Relaxed structures: TaW

Films of TaW were cut with (010) or (100) faces. Each has the bulk's composition, and bare surfaces. Indices refer to the conventional cell of the ordered crystal (Cmmm). On the cubic axes of the simpler crystal in which Ta and W aren't told apart, (010) is of the type {110} and (100) is of the type {100}. The in-plane lattice was held at the bulk's, and all atoms relaxed.

The (010) surface of TaW (Cmmm), 11.5 Å film, relaxed in PBE (GPAW):
10
Lattice="4.5567 0 0 0 3.2391 0 0 0 22.2324" pbc="T T F"
Ta 2.278 0 6.486
W 0 1.62 6.646
W 0 0 8.817
Ta 2.278 1.62 8.793
Ta 2.278 0 11.116
W 0 1.62 11.116
W 0 0 13.416
Ta 2.278 1.62 13.439
W 0 1.62 15.586
Ta 2.278 0 15.746
